KLiTe (P-6m2)

KLiTe was built from KLiS (P-6m2) by replacing S by Te.

How was it computed?
VASP relaxed the cell in r2SCAN, with PBE PAW potentials (Li_sv, K_sv, Te), a 520 eV cutoff, Gaussian smearing of 0.02 eV. That geometry also served for G0W0@HSE06 (VASP).

Computing times, on virtual CPUs of a shared Intel Xeon server
Method | k-points | One run
r2SCAN (VASP) | 8×8×7 | not given
r2SCAN+D3(BJ) (GPAW) | 8×8×7 | 72 s on 2 CPUs
TASK (GPAW) | 8×8×7 | 57 s on 2 CPUs
HSE06 (VASP) | 5×5×4 | not given
DSH (VASP) | 5×5×4 | not given
G0W0@HSE06 (VASP) | 5×5×4 | not given
QSGW (VASP) | 3×3×3 | not given
RPA@r2SCAN (VASP) | n/a | not given
G0W0+BSE (VASP) | 9×9×7 | not given
One run is the wall time to compute the 3-atom cell from scratch, at fixed geometry with those k-points, plus any analysis of its bands, orbitals and charges, which differs between methods. One run of DSH (VASP) leaves out the run for its permittivity. The time of a method with +BSE in its name includes its semilocal bands and screening, but not the run whose gap it borrows. The RPA's time for a cell covers about twenty starts of its program, on the primitive cell and several k-meshes, which count as one run.

The G0W0@HSE06 gap is rough, as its basis and k-mesh aren't fully converged. Spin-orbit coupling is left out of the gap, though the crystal holds Te. A mobility here is the drift mobility that phonons alone allow, with no impurities, defects or alloy disorder; a Hall mobility can be 0.6 to 2 times that. It is from the Boltzmann equation at the r2SCAN geometry, with bands fitted to a separate HSE06 run and spin–orbit coupling added. The phonons and couplings are PBEsol's, as the program for them takes no meta-GGA. The phonons are adjusted to match the speeds of sound and zone-centre vibrations of r2SCAN (VASP), and PBEsol's permittivity is lowered by a rule tuned to measured ones. In tests with r2SCAN the mobility was 0.7 to 1.2 times the highest measured one for the purest crystals (Si, Ge, GaAs and InP). Across 33 crystals this ratio was typically 1.3, as it was with PBEsol, and between 0.8 and 5 in four cases out of five. A change of under about 10% can be numerical.

Where are the atoms?
The crystal is hexagonal (P-6m2). Its primitive cell in JSON:
{"lattice_angstrom": [[4.7059, 0.0, 0.0], [-2.3529, 4.0754, 0.0], [0.0, 0.0, 4.9977]], "species": ["Li", "Te", "K"], "fractional": [[0.3333, 0.6667, 0.5], [0.6667, 0.3333, 0.5], [0.0, 0.0, 0.0]]}

What is known of its stability?
At 0 K, r2SCAN finds no imaginary vibration at the zone centre. The RPA's numerical error is about 5 meV per atom in a crystal with a clear gap and 15 in one without, or at times three times that, so it doesn't resolve smaller differences. In RPA@r2SCAN (VASP), at the r2SCAN geometry, this crystal's formation energy from the elements is −1.205 eV/atom.

What does the calculation predict?
Band gap (eV): r2SCAN gives 2.61, G0W0@HSE06 gives 3.80
Formation energy (eV/atom): r2SCAN gives −1.205
Volume per atom (Å³): r2SCAN gives 31.95
Electron mobility at 300 K (mean over directions), in cm²/(V s): r2SCAN gives 85.0

In r2SCAN the gap is indirect; the valence edge is mainly Te p; the conduction edge is mainly Te s and K s. QSGW tends to overestimate gaps. The self-consistent QSGW in the program VASP gives a band gap of 4.10 eV. Excitons were added by the Bethe-Salpeter equation (G0W0+BSE, in VASP), on r2SCAN bands moved rigidly to the gap of G0W0@HSE06. The equation's k-mesh and limited bands can put its refractive index 5% off, or 10% near the absorption edge. Too narrow a borrowed gap puts the excitons too low by as much, and an index too high. In G0W0+BSE, the mean refractive index at 589 nm is 2.19.

What has been measured?
A sample of this composition has been made, with a cell that fits P4/nmm (Hitzbleck et al., 1989).